Relaxed structures: CdSnO3

A uniaxial stress strained CdSnO3 along [0001]. Positive strain is tensile. Indices refer to the conventional cell of the ordered crystal (R-3). The atoms and the rest of the lattice relaxed, so that the only stress is the imposed one.

CdSnO3 (R-3), +0.8% uniaxial strain along [0001], relaxed in PBEsol (VASP):
{"group": "R-3", "cell": {"a": 5.483, "c": 15.112}, "sites": [["Cd", "6c", 0, 0, 0.3656], ["O", "18f", 0.021, 0.3848, 0.4231], ["Sn", "6c", 0, 0, 0.1541]]}

CdSnO3 (R-3), +1.6% uniaxial strain along [0001], relaxed in PBEsol (VASP):
{"group": "R-3", "cell": {"a": 5.472, "c": 15.232}, "sites": [["Cd", "6c", 0, 0, 0.365], ["O", "18f", 0.0209, 0.3845, 0.4234], ["Sn", "6c", 0, 0, 0.1544]]}

CdSnO3 (R-3), +2.4% uniaxial strain along [0001], relaxed in PBEsol (VASP):
{"group": "R-3", "cell": {"a": 5.462, "c": 15.352}, "sites": [["Cd", "6c", 0, 0, 0.3643], ["O", "18f", 0.0207, 0.3842, 0.4236], ["Sn", "6c", 0, 0, 0.1547]]}

CdSnO3 (R-3), +2.4% uniaxial strain along [0001], other dimensions held, relaxed in PBEsol (VASP):
{"group": "R-3", "cell": {"a": 5.493, "c": 15.352}, "sites": [["Cd", "6c", 0, 0, 0.3649], ["O", "18f", 0.0206, 0.3842, 0.4238], ["Sn", "6c", 0, 0, 0.1547]]}
